Computed properties of Lu3GaC2F4 (Cm)

Lu3GaC2F4 was modelled from Sc2CF2 (C2/m) by replacing 75% of the Sc by Lu in an ordered pattern, then replacing Sc by Ga.

Method
We optimised the atoms and lattice with plane-wave r2SCAN in our DFT code, keeping the symmetry. We then ran the hybrid HSE06 (our DFT code) on the result. For comparison we relaxed it with PBEsol (our DFT code).

Computing times, on virtual CPUs of a shared AMD EPYC server
Method | k-points | One run
r2SCAN (our DFT code) | 7×4×7 | 2.2 min on 1 CPU
PBEsol (our DFT code) | 7×4×7 | 85 s on 1 CPU
r2SCAN+D3(BJ) (our DFT code) | 7×4×7 | 85 s on 1 CPU
HSE06 (our DFT code) | 4×3×4 | 1.8 min on 1 CPU
LC-ωPBE (our DFT code) | 4×3×4 | 3 min on 1 CPU
One run is the wall time to compute the 10-atom cell from scratch, at fixed geometry with those k-points, plus any analysis of its bands, orbitals and charges, which differs between methods.

A machine-learned potential finds that this structure, once disturbed, distorts and gains at least 9 meV per atom. The formation energy's elemental references include diamond-cubic C.

Properties
Method | Band gap (eV) | Formation energy (eV/atom) | Volume per atom (Å³) | Harmonic-mean electron mass (m_e)
r2SCAN | 1.45 | −2.324 | 14.62 | 1.016
HSE06 | 2.07 | n/a | n/a | n/a
PBEsol | 1.20 | −2.088 | 15.00 | 0.994

In r2SCAN the gap is indirect; the valence edge is mainly C p and Lu d. LC-ωPBE typically makes a semiconductor's gap 4.5 eV too wide. The hybrid LC-ωPBE in our DFT code disagrees on the band gap, giving 6.82 eV. TASK in the program GPAW has no result, as it didn't converge within the allowed steps.

Stability
At 0 K, r2SCAN finds it unstable, with imaginary vibration at the zone centre (down to 62i cm⁻¹).

Structure
data_Lu3GaC2F4
_symmetry_space_group_name_H-M 'Cm'
_symmetry_Int_Tables_number 8
_cell_length_a 14.537
_cell_length_b 3.422
_cell_length_c 5.968
_cell_angle_alpha 90
_cell_angle_beta 100.12
_cell_angle_gamma 90
loop_
_atom_site_label
_atom_site_fract_x
_atom_site_fract_y
_atom_site_fract_z
C1 0.9945 0 0.9802
C2 0.5036 0 0.5021
F1 0.3176 0 0.1457
F2 0.823 0 0.5849
F3 0.6704 0 0.9138
F4 0.1659 0 0.3835
Lu1 0.1007 0 0.6949
Lu2 0.5818 0 0.2
Lu3 0.893 0 0.304
Ga1 0.4495 0 0.7909